Relaxed structures from a DFT study of Ir on Zr's site in ZrO2 (P21/c)

They can include metastable forms and reference structures, such as a clean host or a free molecule. Learned potentials proposed many of the starting structures, and made any amorphous part.

A periodic cell (IrO48Zr23, charge -1), relaxed in r2SCAN:
72
Lattice="6.0144 -5.2253 -5.2696 6.0144 5.2253 -5.2696 3.4302 0 10.5104" pbc="T T T"
O 8.524 0.868 -7.071
Zr 10.261 -0.233 -6.804
Zr 7.327 -2.891 -6.368
Zr 7.353 2.428 -6.379
O 9.058 -1.764 -6.066
O 10.936 1.256 -5.424
O 11.385 -1.291 -5.164
O 6.259 -1.224 -5.16
O 6.259 4.082 -5.147
O 8.097 1.756 -4.46
O 8.031 -3.562 -4.437
Zr 9.748 -2.45 -4.173
Zr 9.855 2.821 -4.194
Zr 6.916 0.238 -3.756
Zr 12.065 0.198 -3.774
O 8.635 -0.876 -3.462
O 5.329 -3.937 -2.795
O 10.486 1.331 -2.784
O 5.345 1.356 -2.764
O 5.836 -1.359 -2.54
O 10.961 -1.359 -2.54
O 5.872 3.854 -2.506
O 12.798 0.864 -1.866
O 7.738 -4.299 -1.796
O 2.533 0.86 -1.848
O 7.673 0.868 -1.83
Zr 4.251 -0.231 -1.557
Zr 9.41 -0.222 -1.551
Zr 14.58 -0.169 -1.557
Zr 6.488 -2.827 -1.145
Zr 6.489 2.376 -1.102
O 3.096 -1.765 -0.851
O 8.223 -1.732 -0.831
O 8.217 3.497 -0.834
O 4.916 1.249 -0.131
O 10.063 1.269 -0.143
O 5.424 -1.278 0.084
O 10.557 -1.265 0.097
O 7.24 -3.496 0.787
O 7.259 1.723 0.792
O 12.39 1.727 0.79
Zr 8.979 -2.403 1.072
Zr 8.978 2.841 1.086
Zr 6.064 0.211 1.501
Zr 11.209 0.219 1.513
O 2.73 -0.898 1.777
O 7.794 -0.887 1.799
O 12.925 -0.902 1.824
Ir 0.984 0.098 1.786
O 7.779 4.339 1.791
O 9.674 -3.912 2.413
O 4.498 1.324 2.489
O 9.643 1.344 2.488
O 5.007 -1.358 2.728
O 10.104 -1.363 2.728
O 10.125 3.879 2.713
O 6.836 0.904 3.4
Zr 3.428 -0.241 3.71
Zr 8.547 -0.222 3.718
Zr 5.643 -2.845 4.142
Zr 5.654 2.402 4.129
O 7.303 -1.672 4.441
O 7.373 3.521 4.428
O 9.03 -3.759 4.891
O 4.087 1.268 5.094
O 9.208 1.315 5.11
O 4.531 -1.272 5.353
O 6.421 1.743 6.032
Zr 8.161 -2.443 6.318
Zr 8.156 2.896 6.319
Zr 5.248 0.22 6.736
O 6.949 -0.894 7.047

A periodic cell (IrO48Zr23, charge +1), relaxed in r2SCAN:
72
Lattice="6.0144 -5.2253 -5.2696 6.0144 5.2253 -5.2696 3.4302 0 10.5104" pbc="T T T"
O 8.545 0.896 -7.081
Zr 10.252 -0.213 -6.789
Zr 7.357 2.41 -6.374
Zr 7.36 -2.837 -6.347
O 9.068 -1.754 -6.067
O 10.911 1.299 -5.399
O 11.397 -1.261 -5.177
O 6.243 -1.264 -5.14
O 6.297 4.027 -5.128
O 8.089 -3.54 -4.451
O 8.104 1.741 -4.46
Zr 9.809 -2.412 -4.153
Zr 9.809 2.837 -4.186
Zr 12.071 0.217 -3.758
Zr 6.916 0.235 -3.736
O 8.641 -0.868 -3.456
O 5.354 -3.913 -2.766
O 10.51 1.354 -2.773
O 5.349 1.401 -2.737
O 5.89 3.966 -2.571
O 5.802 -1.331 -2.514
O 10.979 -1.344 -2.535
O 7.648 -4.308 -1.969
O 2.526 0.894 -1.83
O 7.678 0.892 -1.829
O 12.845 0.893 -1.843
Zr 14.562 -0.219 -1.558
Zr 4.245 -0.186 -1.52
Zr 9.408 -0.211 -1.546
Zr 6.473 -2.786 -1.103
Zr 6.507 2.415 -1.105
O 3.077 -1.728 -0.818
O 8.214 -1.73 -0.824
O 8.215 3.541 -0.836
O 4.927 1.283 -0.113
O 10.069 1.28 -0.141
O 5.398 -1.262 0.115
O 10.546 -1.263 0.101
O 7.269 -3.53 0.744
O 7.262 1.742 0.785
O 12.392 1.744 0.793
Zr 8.974 -2.383 1.097
Zr 8.99 2.846 1.085
Zr 6.067 0.237 1.512
Zr 11.207 0.222 1.512
Ir 0.875 0.222 1.59
O 7.768 -0.893 1.815
O 12.93 -0.887 1.829
O 2.525 -0.826 1.765
O 7.782 4.338 1.813
O 9.616 -3.868 2.544
O 4.484 1.348 2.518
O 9.64 1.351 2.496
O 4.883 -1.326 2.724
O 10.117 -1.334 2.738
O 10.117 3.889 2.728
O 6.812 0.878 3.432
Zr 3.407 -0.189 3.726
Zr 8.552 -0.209 3.722
Zr 5.624 -2.828 4.145
Zr 5.636 2.403 4.153
O 7.376 -1.755 4.435
O 7.388 3.488 4.436
O 4.038 1.276 5.138
O 9.21 1.297 5.132
O 9.261 -4.025 5.276
O 4.545 -1.253 5.361
O 6.38 1.758 6.063
Zr 8.122 2.867 6.348
Zr 8.092 -2.365 6.361
Zr 5.198 0.24 6.783
O 6.92 -0.852 7.065

A periodic cell (IrO48Zr23, charge +1, atomic moments summing to 1.9 μB), relaxed in r2SCAN:
72
Lattice="6.0144 -5.2253 -5.2696 6.0144 5.2253 -5.2696 3.4302 0 10.5104" pbc="T T T"
O 8.549 0.899 -7.087
Zr 10.223 -0.249 -6.781
Zr 7.362 2.413 -6.376
O 9.037 -1.771 -6.02
O 10.913 1.275 -5.429
O 11.376 -1.291 -5.162
O 6.248 -1.225 -5.161
O 6.292 4.128 -5.072
O 8.112 1.72 -4.464
O 7.969 -3.646 -4.407
Zr 9.844 2.791 -4.194
Zr 9.823 -2.415 -4.148
Zr 12.08 0.206 -3.774
Zr 6.909 0.23 -3.743
O 8.614 -0.928 -3.445
O 5.409 -3.955 -2.83
O 10.486 1.317 -2.788
O 5.355 1.39 -2.742
O 5.807 -1.357 -2.529
O 10.975 -1.367 -2.55
O 5.92 3.937 -2.516
O 12.805 0.878 -1.871
O 7.674 -4.381 -1.835
O 2.516 0.891 -1.814
O 7.679 0.864 -1.826
Zr 14.565 -0.162 -1.55
Zr 4.237 -0.207 -1.538
Zr 9.414 -0.223 -1.55
Zr 6.469 -2.792 -1.119
Zr 6.518 2.381 -1.091
O 8.224 -1.761 -0.847
O 3.07 -1.726 -0.798
O 8.228 3.508 -0.823
O 4.908 1.261 -0.11
O 10.066 1.271 -0.14
O 5.408 -1.283 0.098
O 10.551 -1.264 0.09
O 7.246 -3.505 0.76
O 7.254 1.731 0.795
O 12.402 1.718 0.782
Zr 8.971 -2.391 1.074
Zr 8.981 2.843 1.104
Zr 6.06 0.217 1.506
Zr 11.206 0.223 1.504
Ir 0.981 0.14 1.738
O 2.598 -0.919 1.829
O 7.778 -0.887 1.803
O 7.783 4.346 1.801
O 12.925 -0.913 1.856
O 9.653 -3.886 2.438
O 4.461 1.318 2.504
O 9.65 1.342 2.492
O 4.936 -1.358 2.724
O 10.102 -1.345 2.724
O 10.112 3.888 2.753
O 6.815 0.901 3.406
Zr 8.537 -0.2 3.718
Zr 3.471 -0.235 3.768
Zr 5.633 -2.847 4.146
Zr 10.716 -2.845 4.106
Zr 5.658 2.409 4.149
O 7.304 -1.673 4.444
O 7.399 3.515 4.446
O 9.058 -3.788 4.951
O 4.08 1.271 5.116
O 9.211 1.331 5.123
O 4.544 -1.269 5.381
O 6.412 1.751 6.052
Zr 8.125 -2.405 6.31
Zr 8.138 2.877 6.341
Zr 5.232 0.23 6.77
O 6.929 -0.88 7.076

A periodic cell (IrO48Zr23, charge +3, atomic moments summing to 1.8 μB), relaxed in r2SCAN:
72
Lattice="6.0144 -5.2253 -5.2696 6.0144 5.2253 -5.2696 3.4302 0 10.5104" pbc="T T T"
O 8.573 0.911 -7.1
Zr 10.224 -0.248 -6.783
Zr 7.324 -2.802 -6.396
Zr 7.377 2.384 -6.386
O 9.055 -1.77 -6.035
O 10.91 1.299 -5.428
O 6.243 -1.277 -5.152
O 11.398 -1.271 -5.186
O 6.326 4.078 -5.076
O 8.114 1.74 -4.45
O 8.034 -3.621 -4.431
Zr 9.853 2.772 -4.215
Zr 9.885 -2.389 -4.14
Zr 12.096 0.211 -3.775
Zr 6.915 0.216 -3.732
O 8.621 -0.935 -3.453
O 5.419 -3.933 -2.823
O 10.517 1.319 -2.791
O 5.354 1.397 -2.723
O 11.001 -1.362 -2.55
O 5.908 3.99 -2.583
O 5.785 -1.342 -2.523
O 7.625 -4.364 -1.967
O 12.846 0.893 -1.865
O 2.507 0.903 -1.793
O 7.686 0.866 -1.835
Zr 9.42 -0.223 -1.554
Zr 14.534 -0.222 -1.584
Zr 4.233 -0.184 -1.516
Zr 6.482 -2.759 -1.101
Zr 6.53 2.385 -1.101
O 8.217 3.526 -0.852
O 8.228 -1.757 -0.841
O 3.064 -1.714 -0.786
O 10.073 1.274 -0.151
O 4.908 1.274 -0.096
O 5.409 -1.275 0.108
O 10.55 -1.271 0.088
O 7.279 -3.544 0.72
O 7.255 1.728 0.781
O 12.404 1.724 0.772
Zr 8.97 -2.384 1.089
Zr 8.99 2.817 1.09
Zr 6.061 0.223 1.519
Zr 11.212 0.212 1.492
Ir 0.881 0.218 1.569
O 7.759 -0.904 1.814
O 12.939 -0.904 1.845
O 2.431 -0.825 1.758
O 7.79 4.327 1.803
O 9.604 -3.865 2.545
O 4.441 1.329 2.522
O 9.652 1.334 2.49
O 4.828 -1.341 2.707
O 10.12 -1.332 2.725
O 10.112 3.882 2.757
O 6.796 0.872 3.429
Zr 8.543 -0.2 3.712
Zr 3.43 -0.199 3.781
Zr 5.619 -2.84 4.133
Zr 5.643 2.398 4.162
O 7.362 -1.747 4.431
O 7.42 3.471 4.451
O 9.225 1.303 5.134
O 4.053 1.263 5.153
O 9.249 -4.024 5.254
O 4.541 -1.265 5.373
O 6.374 1.752 6.081
Zr 8.059 -2.342 6.336
Zr 8.094 2.823 6.358
Zr 5.184 0.227 6.805
O 6.903 -0.852 7.08

A periodic cell (IrO48Zr23, charge -3), relaxed in r2SCAN:
72
Lattice="6.0144 -5.2253 -5.2696 6.0144 5.2253 -5.2696 3.4302 0 10.5104" pbc="T T T"
O 8.461 0.769 -7.037
Zr 10.336 -0.202 -6.828
Zr 7.368 2.373 -6.387
Zr 7.426 -2.909 -6.281
O 9.113 -1.72 -6.068
O 10.93 1.246 -5.302
O 6.175 3.747 -5.212
O 6.265 -1.291 -5.146
O 11.476 -1.251 -5.134
O 8.091 1.785 -4.432
O 8.103 -3.276 -4.301
Zr 9.856 -2.342 -4.174
Zr 9.847 2.846 -4.18
Zr 4.719 -2.454 -4.099
Zr 6.926 0.205 -3.77
Zr 12.088 0.238 -3.713
O 8.718 -0.775 -3.474
O 5.373 1.276 -2.789
O 10.497 1.365 -2.722
O 5.1 -3.748 -2.566
O 5.886 -1.325 -2.535
O 10.991 -1.323 -2.51
O 5.681 3.739 -2.451
O 2.691 1.004 -1.981
O 7.666 0.852 -1.81
O 12.828 0.863 -1.801
O 7.635 -4.371 -1.607
Zr 4.257 -0.231 -1.562
Zr 9.395 -0.219 -1.525
Zr 6.463 -2.871 -1.127
Zr 6.475 2.386 -1.132
O 3.153 -1.846 -0.914
O 8.249 3.43 -0.897
O 8.236 -1.75 -0.836
O 4.915 1.271 -0.133
O 10.048 1.257 -0.121
O 5.418 -1.258 0.094
O 10.553 -1.275 0.112
Ir 1.164 0.209 0.625
O 7.238 1.758 0.823
O 12.336 1.764 0.835
O 7.21 -3.42 0.893
Zr 8.981 -2.416 1.095
Zr 8.984 2.838 1.065
Zr 6.054 0.216 1.511
Zr 11.201 0.204 1.53
O 2.714 -0.746 1.609
O 7.803 -0.857 1.777
O 12.911 -0.876 1.776
O 7.831 4.369 1.791
O 9.678 -3.934 2.48
O 4.505 1.369 2.499
O 9.614 1.35 2.491
O 10.091 -1.397 2.733
O 4.957 -1.344 2.709
O 10.181 3.863 2.694
O 6.818 0.854 3.424
Zr 3.273 -0.167 3.633
Zr 8.554 -0.265 3.727
Zr 8.611 4.991 3.747
Zr 5.64 2.383 4.135
Zr 5.622 -2.825 4.157
O 7.342 -1.742 4.426
O 7.319 3.503 4.422
O 9.025 -3.904 5.101
O 9.21 1.204 5.113
O 4.049 1.267 5.118
O 4.523 -1.262 5.335
O 6.399 1.707 5.995
Zr 8.101 2.832 6.384
Zr 5.214 0.212 6.74
O 6.947 -0.888 7.035

A periodic cell (IrO48Zr23, charge -2, atomic moments summing to 1 μB), relaxed in r2SCAN:
72
Lattice="6.0144 -5.2253 -5.2696 6.0144 5.2253 -5.2696 3.4302 0 10.5104" pbc="T T T"
O 8.476 0.783 -7.053
Zr 10.341 -0.201 -6.84
Zr 7.366 2.345 -6.397
Zr 7.411 -2.851 -6.337
O 9.104 -1.718 -6.069
O 10.925 1.252 -5.314
O 6.264 -1.288 -5.155
O 6.22 3.814 -5.191
O 11.465 -1.251 -5.141
O 8.094 1.769 -4.439
O 8.099 -3.319 -4.333
Zr 9.889 -2.34 -4.171
Zr 9.844 2.841 -4.182
Zr 4.709 -2.446 -4.11
Zr 6.929 0.198 -3.767
Zr 12.082 0.247 -3.727
O 8.706 -0.819 -3.47
O 5.365 1.272 -2.789
O 10.495 1.36 -2.728
O 5.113 -3.752 -2.586
O 5.881 -1.329 -2.541
O 11.001 -1.328 -2.522
O 5.687 3.736 -2.458
O 2.651 0.974 -1.928
O 7.668 0.847 -1.818
O 12.823 0.857 -1.804
O 7.64 -4.369 -1.606
Zr 4.267 -0.233 -1.562
Zr 14.585 -0.237 -1.558
Zr 9.398 -0.223 -1.53
Zr 6.467 -2.868 -1.129
Zr 6.482 2.381 -1.135
O 3.108 -1.805 -0.885
O 8.249 3.426 -0.891
O 8.237 -1.748 -0.833
O 4.908 1.273 -0.131
O 10.049 1.259 -0.125
O 5.408 -1.258 0.089
O 10.559 -1.273 0.102
Ir 1.176 0.211 0.715
O 7.229 1.759 0.826
O 12.346 1.762 0.823
O 7.206 -3.413 0.893
Zr 8.975 -2.409 1.087
Zr 8.979 2.829 1.064
Zr 6.049 0.212 1.514
Zr 11.208 0.207 1.513
O 2.716 -0.751 1.647
O 12.919 -0.879 1.767
O 7.805 -0.85 1.778
O 7.824 4.376 1.78
O 9.673 -3.921 2.491
O 9.617 1.341 2.485
O 4.499 1.374 2.503
O 10.102 -1.386 2.729
O 4.954 -1.344 2.711
O 10.157 3.863 2.709
O 6.808 0.85 3.434
Zr 8.542 -0.255 3.723
Zr 3.283 -0.168 3.661
Zr 5.638 2.381 4.143
Zr 5.616 -2.82 4.153
O 7.349 -1.753 4.419
O 7.353 3.479 4.418
O 9.079 -3.923 5.096
O 9.211 1.224 5.112
O 4.056 1.268 5.129
O 4.525 -1.264 5.345
O 6.397 1.718 6.023
Zr 8.11 2.826 6.384
Zr 5.212 0.209 6.749
O 6.941 -0.889 7.043

A periodic cell (IrO48Zr23, atomic moments summing to 0.9 μB), relaxed in r2SCAN:
72
Lattice="6.0144 -5.2253 -5.2696 6.0144 5.2253 -5.2696 3.4302 0 10.5104" pbc="T T T"
O 8.533 0.892 -7.066
Zr 10.242 -0.226 -6.779
Zr 7.318 -2.862 -6.361
Zr 7.348 2.43 -6.367
O 9.052 -1.76 -6.052
O 10.915 1.284 -5.408
O 11.379 -1.277 -5.16
O 6.249 -1.225 -5.149
O 6.278 4.084 -5.115
O 8.035 -3.565 -4.434
O 8.093 1.76 -4.448
Zr 9.761 -2.433 -4.156
Zr 9.833 2.829 -4.181
Zr 12.06 0.209 -3.765
Zr 6.91 0.243 -3.739
O 8.632 -0.868 -3.452
O 5.371 -3.945 -2.787
O 10.489 1.346 -2.774
O 5.345 1.384 -2.743
O 5.817 -1.35 -2.524
O 10.965 -1.346 -2.531
O 5.888 3.909 -2.521
O 7.706 -4.308 -1.872
O 12.81 0.889 -1.861
O 2.527 0.883 -1.832
O 7.672 0.883 -1.818
Zr 4.245 -0.206 -1.536
Zr 9.405 -0.21 -1.543
Zr 14.569 -0.168 -1.548
Zr 6.479 -2.804 -1.118
Zr 6.498 2.4 -1.093
O 3.078 -1.735 -0.818
O 8.218 -1.73 -0.827
O 8.218 3.527 -0.822
O 4.92 1.268 -0.115
O 10.065 1.28 -0.133
O 5.409 -1.27 0.105
O 10.549 -1.257 0.105
O 7.252 -3.509 0.766
O 7.259 1.739 0.799
O 12.393 1.738 0.798
Zr 8.973 -2.385 1.087
Zr 8.978 2.856 1.097
Zr 6.062 0.231 1.51
Zr 11.204 0.23 1.521
Ir 0.949 0.14 1.724
O 2.633 -0.867 1.801
O 7.778 -0.882 1.812
O 12.926 -0.888 1.841
O 7.774 4.35 1.806
O 9.652 -3.883 2.459
O 4.489 1.339 2.51
O 9.641 1.359 2.499
O 4.945 -1.339 2.735
O 10.104 -1.341 2.738
O 10.116 3.897 2.735
O 6.822 0.905 3.418
Zr 3.443 -0.212 3.744
Zr 8.545 -0.204 3.727
Zr 5.649 2.416 4.146
Zr 5.633 -2.833 4.152
O 7.323 -1.689 4.443
O 7.382 3.523 4.443
O 9.079 -3.823 5.003
O 4.068 1.282 5.119
O 9.204 1.321 5.128
O 4.54 -1.257 5.371
O 6.405 1.76 6.052
Zr 8.138 -2.409 6.331
Zr 8.138 2.89 6.344
Zr 5.233 0.237 6.765
O 6.937 -0.872 7.064

A periodic cell (IrO48Zr23, charge +2, atomic moments summing to 2.7 μB), relaxed in r2SCAN:
72
Lattice="6.0144 -5.2253 -5.2696 6.0144 5.2253 -5.2696 3.4302 0 10.5104" pbc="T T T"
O 8.556 0.911 -7.084
Zr 10.201 -0.266 -6.762
Zr 7.378 2.407 -6.387
O 9.025 -1.772 -6.004
O 10.913 1.286 -5.445
O 11.369 -1.287 -5.158
O 6.247 -1.196 -5.172
O 6.299 4.248 -4.999
O 7.928 -3.689 -4.395
O 8.107 1.758 -4.447
Zr 9.87 2.775 -4.204
Zr 9.836 -2.407 -4.14
Zr 12.084 0.212 -3.782
Zr 6.912 0.237 -3.738
O 8.614 -0.926 -3.449
O 5.457 -3.978 -2.884
O 10.484 1.315 -2.796
O 5.356 1.389 -2.732
O 10.983 -1.365 -2.554
O 5.8 -1.361 -2.537
O 5.926 3.936 -2.497
O 12.793 0.893 -1.882
O 7.681 -4.392 -1.813
O 2.511 0.905 -1.805
O 7.678 0.857 -1.818
Zr 9.422 -0.212 -1.553
Zr 14.549 -0.119 -1.562
Zr 4.232 -0.196 -1.536
Zr 6.479 -2.766 -1.115
Zr 6.527 2.371 -1.077
O 8.233 -1.762 -0.856
O 3.059 -1.703 -0.774
O 8.232 3.509 -0.824
O 4.904 1.265 -0.097
O 10.068 1.281 -0.141
O 5.418 -1.28 0.094
O 10.556 -1.252 0.085
O 7.244 -3.491 0.757
O 7.253 1.739 0.804
O 12.41 1.724 0.779
Zr 8.971 -2.378 1.071
Zr 8.979 2.847 1.117
Zr 6.055 0.223 1.512
Zr 11.208 0.229 1.494
O 2.578 -0.903 1.836
O 7.774 -0.877 1.804
Ir 0.988 0.113 1.774
O 7.788 4.365 1.798
O 12.934 -0.903 1.871
O 9.653 -3.874 2.423
O 4.436 1.316 2.51
O 9.658 1.349 2.49
O 4.917 -1.354 2.72
O 10.1 -1.328 2.714
O 10.106 3.902 2.785
O 6.811 0.923 3.404
Zr 8.534 -0.178 3.713
Zr 3.489 -0.228 3.805
Zr 5.63 -2.835 4.148
Zr 10.696 -2.825 4.086
Zr 5.668 2.429 4.152
O 7.282 -1.634 4.45
O 7.429 3.532 4.464
O 9.032 -3.728 4.902
O 4.101 1.28 5.121
O 9.22 1.365 5.126
O 4.542 -1.266 5.396
O 6.413 1.77 6.066
Zr 8.121 -2.379 6.285
Zr 8.116 2.862 6.355
Zr 5.23 0.233 6.782
O 6.924 -0.87 7.086

A periodic cell (IrO48Zr23, charge +3, atomic moments summing to 1.9 μB), relaxed in r2SCAN:
72
Lattice="6.0144 -5.2253 -5.2696 6.0144 5.2253 -5.2696 3.4302 0 10.5104" pbc="T T T"
O 8.59 0.937 -7.115
Zr 10.218 -0.27 -6.771
Zr 7.398 2.404 -6.395
O 9.024 -1.756 -5.988
O 10.929 1.285 -5.455
O 11.377 -1.296 -5.157
O 6.251 -1.199 -5.177
O 6.299 4.26 -5.001
O 8.14 1.715 -4.474
O 7.914 -3.739 -4.385
Zr 9.88 2.76 -4.213
Zr 9.866 -2.408 -4.138
Zr 12.093 0.204 -3.792
Zr 6.931 0.222 -3.746
O 8.607 -0.972 -3.426
O 5.467 -4.003 -2.899
O 10.493 1.298 -2.804
O 5.373 1.364 -2.743
O 10.999 -1.375 -2.559
O 5.807 -1.373 -2.544
O 5.927 3.916 -2.492
O 12.809 0.901 -1.897
O 7.681 -4.404 -1.813
O 2.528 0.911 -1.815
O 7.701 0.862 -1.827
Zr 9.436 -0.221 -1.558
Zr 14.561 -0.124 -1.558
Zr 4.246 -0.198 -1.537
Zr 6.493 -2.773 -1.127
Zr 6.534 2.36 -1.083
O 8.235 -1.753 -0.837
O 3.054 -1.68 -0.761
O 8.228 3.503 -0.804
O 4.912 1.259 -0.103
O 10.079 1.275 -0.147
O 5.43 -1.291 0.088
O 10.57 -1.262 0.08
O 7.261 -3.502 0.757
O 7.27 1.704 0.801
O 12.435 1.697 0.75
Zr 8.987 -2.392 1.069
Zr 8.994 2.828 1.116
Zr 6.043 0.205 1.511
Zr 11.224 0.22 1.485
O 7.766 -0.905 1.828
Ir 0.987 0.097 1.77
O 7.791 4.347 1.797
O 2.543 -0.946 1.859
O 12.929 -0.927 1.875
O 9.663 -3.888 2.42
O 4.437 1.301 2.508
O 9.674 1.333 2.482
O 4.914 -1.362 2.718
O 10.109 -1.335 2.71
O 10.108 3.895 2.788
O 6.83 0.92 3.397
Zr 8.564 -0.166 3.71
Zr 3.484 -0.234 3.804
Zr 5.619 -2.849 4.139
Zr 10.71 -2.82 4.077
Zr 5.668 2.421 4.152
O 7.277 -1.616 4.468
O 7.426 3.531 4.467
O 9.031 -3.706 4.878
O 4.105 1.273 5.119
O 9.24 1.374 5.112
O 4.544 -1.273 5.391
O 6.438 1.734 6.05
Zr 8.143 -2.399 6.294
Zr 8.133 2.84 6.357
Zr 5.227 0.221 6.783
O 6.907 -0.908 7.094

A periodic cell (IrO48Zr23, charge -3), relaxed in r2SCAN:
72
Lattice="6.0144 -5.2253 -5.2696 6.0144 5.2253 -5.2696 3.4302 0 10.5104" pbc="T T T"
O 8.482 0.851 -7.089
Zr 10.256 -0.241 -6.779
Zr 7.325 2.414 -6.365
Zr 7.369 -2.893 -6.297
O 8.99 -1.658 -5.987
O 10.961 1.227 -5.35
O 6.173 3.852 -5.295
O 6.245 -1.224 -5.176
O 11.394 -1.3 -5.097
O 8.128 1.67 -4.512
Zr 9.824 -2.409 -4.174
Zr 9.819 2.841 -4.161
Zr 6.899 0.224 -3.76
Ir 6.823 -3.979 -3.672
Zr 12.075 0.224 -3.74
O 8.608 -0.941 -3.407
O 5.358 1.323 -2.8
O 10.506 1.342 -2.749
O 5.059 -3.839 -2.598
O 10.955 -1.334 -2.498
O 5.786 -1.245 -2.486
O 5.658 3.779 -2.423
O 2.573 0.979 -1.986
O 7.767 -4.193 -1.891
O 7.723 0.946 -1.881
O 12.865 0.921 -1.863
Zr 4.209 -0.185 -1.527
Zr 9.389 -0.226 -1.53
Zr 6.451 -2.816 -1.164
Zr 6.492 2.406 -1.145
O 3.048 -1.719 -0.82
O 8.163 -1.654 -0.772
O 8.146 3.582 -0.738
O 5.002 1.277 -0.167
O 10.056 1.278 -0.141
O 5.373 -1.266 0.119
O 10.52 -1.269 0.114
O 2.488 1.368 0.508
O 7.283 -3.547 0.757
O 7.299 1.693 0.782
O 12.381 1.725 0.783
Zr 8.976 -2.41 1.091
Zr 8.983 2.846 1.077
Zr 6.081 0.215 1.499
Zr 11.209 0.218 1.527
O 7.779 -0.915 1.824
O 12.869 -0.918 1.822
O 2.666 -1.07 1.945
O 7.753 4.287 1.863
O 9.632 -3.917 2.484
O 4.526 1.331 2.484
O 9.614 1.35 2.491
O 10.104 -1.373 2.733
O 5.063 -1.335 2.747
O 10.147 3.888 2.668
O 6.856 0.918 3.397
Zr 3.352 -0.261 3.63
Zr 8.559 -0.231 3.722
Zr 8.573 4.966 3.729
Zr 5.644 -2.829 4.149
Zr 5.635 2.386 4.143
O 7.334 -1.694 4.458
O 7.244 3.593 4.47
O 9.136 -3.902 5.081
O 4.055 1.288 5.117
O 9.189 1.257 5.117
O 4.518 -1.27 5.325
O 6.429 1.713 5.99
Zr 8.154 2.899 6.349
Zr 8.135 -2.391 6.369
Zr 5.21 0.244 6.722
O 6.903 -0.88 7.071

A periodic cell (IrO96Zr47, charge -1), relaxed in r2SCAN:
144
Lattice="-4.2916 10.4506 -5.2504 -4.2916 -10.4506 -5.2504 -6.8758 0 10.5295" pbc="T T T"
Ir -7.595 0.103 -8.704
O -8.725 -1.368 -7.742
O -6.916 -4.334 -7.07
O -6.873 0.932 -7.009
Zr -10.333 -0.208 -6.78
Zr -8.118 2.415 -6.364
Zr -8.1 -2.842 -6.339
O -6.378 -1.726 -6.058
O -6.387 3.512 -6.055
O -4.716 -8.988 -5.579
O -4.537 -3.937 -5.369
O -9.685 1.282 -5.368
O -4.531 1.276 -5.369
O -4.528 6.528 -5.368
O -9.201 -1.26 -5.129
O -7.348 -3.484 -4.419
O -7.368 1.756 -4.428
O -7.346 6.98 -4.429
Zr -5.59 -7.66 -4.168
Zr -5.59 8.115 -4.162
Zr -10.774 -2.395 -4.142
Zr -5.62 -2.386 -4.143
Zr -5.633 2.843 -4.149
Zr -8.527 -5.016 -3.716
Zr -3.393 -4.999 -3.73
Zr -8.544 0.228 -3.721
Zr -3.392 0.229 -3.724
Zr -8.537 5.466 -3.721
Zr -3.387 5.463 -3.727
O -6.808 -6.106 -3.429
O -11.948 -0.873 -3.436
O -6.811 -0.863 -3.439
O -6.817 4.362 -3.433
O -4.971 -9.143 -2.768
O -10.114 -3.882 -2.728
O -4.963 -3.877 -2.736
O -10.119 1.349 -2.73
O -4.988 1.354 -2.746
O -4.965 6.584 -2.734
O -4.481 -6.572 -2.509
O -9.628 -1.347 -2.5
O -4.485 -1.338 -2.507
O -9.637 3.884 -2.489
O -4.493 3.896 -2.512
O -7.787 -4.356 -1.795
O -2.634 -4.342 -1.804
O -12.936 0.858 -1.805
O -7.799 0.872 -1.793
O -2.675 0.878 -1.819
O -7.793 6.101 -1.797
Zr -6.055 -5.442 -1.523
Zr -11.211 -0.223 -1.505
Zr -6.061 -0.212 -1.517
Zr -6.06 5.015 -1.518
Zr -8.969 -2.832 -1.09
Zr -3.806 -2.821 -1.088
Zr -8.984 2.399 -1.079
Zr -3.825 2.408 -1.096
Zr -8.974 7.618 -1.083
O -7.241 -6.956 -0.801
O -12.363 -1.766 -0.818
O -7.235 -1.746 -0.81
O -2.082 -1.72 -0.813
O -7.252 3.493 -0.805
O -2.152 3.555 -0.803
O -7.235 8.709 -0.811
O -10.536 -3.971 -0.102
O -5.389 -3.947 -0.105
O -10.549 1.259 -0.095
O -5.409 1.275 -0.111
O -10.551 6.488 -0.093
O -5.386 6.493 -0.106
O -10.063 -6.495 0.132
O -4.915 -6.479 0.124
O -10.041 -1.272 0.127
O -4.911 -1.26 0.123
O -10.087 3.942 0.145
O -4.934 3.965 0.127
O -8.209 -8.705 0.82
O -13.376 -3.468 0.841
O -8.217 -3.491 0.837
O -8.221 1.74 0.832
O -3.084 1.747 0.817
O -8.221 6.961 0.834
O -13.44 1.668 0.876
Zr -6.482 -7.611 1.114
Zr -11.62 -2.406 1.115
Zr -6.485 -2.395 1.115
Zr -11.722 2.78 1.139
Zr -6.494 2.836 1.111
Zr -9.403 0.217 1.539
Zr -4.246 0.227 1.529
Zr -9.424 5.437 1.545
Zr -9.403 -5.019 1.551
O -7.675 -6.11 1.844
O -12.728 -0.891 1.817
O -7.662 -0.865 1.815
O -2.521 -0.876 1.833
O -12.836 4.359 1.847
O -7.683 4.355 1.824
O -10.964 -3.891 2.538
O -5.83 -3.881 2.529
O -10.969 1.332 2.542
O -5.82 1.347 2.513
O -10.984 6.578 2.535
O -10.505 -6.59 2.766
O -10.454 -1.352 2.77
O -5.34 -1.345 2.752
O -10.514 3.876 2.772
O -5.348 3.883 2.75
O -10.492 9.113 2.76
O -8.649 -4.369 3.475
O -8.646 0.876 3.462
O -3.493 0.877 3.453
O -8.664 6.099 3.468
Zr -6.914 -0.218 3.737
Zr -6.926 5.013 3.739
Zr -12.068 -5.454 3.76
Zr -6.926 -5.468 3.769
Zr -12.04 -0.236 3.751
Zr -12.069 5.022 3.758
Zr -9.861 -8.118 4.2
Zr -9.823 -2.838 4.174
Zr -9.834 2.4 4.171
Zr -4.678 2.398 4.156
Zr -9.833 7.656 4.179
O -8.099 3.485 4.449
O -8.127 -6.983 4.491
O -8.092 -1.742 4.452
O -6.246 1.271 5.128
O -10.932 -6.46 5.396
O -10.918 -1.265 5.389
O -5.772 -1.27 5.38
O -10.929 3.974 5.394
O -10.93 9.3 5.407
O -9.08 -3.48 6.096
O -9.082 1.751 6.092
Zr -7.352 -2.38 6.385
Zr -7.343 2.832 6.372
Zr -5.098 0.219 6.774
O -8.536 -0.86 7.079
O -8.534 4.356 7.078
O -6.662 1.322 7.724
Zr -7.77 -0.168 9.019
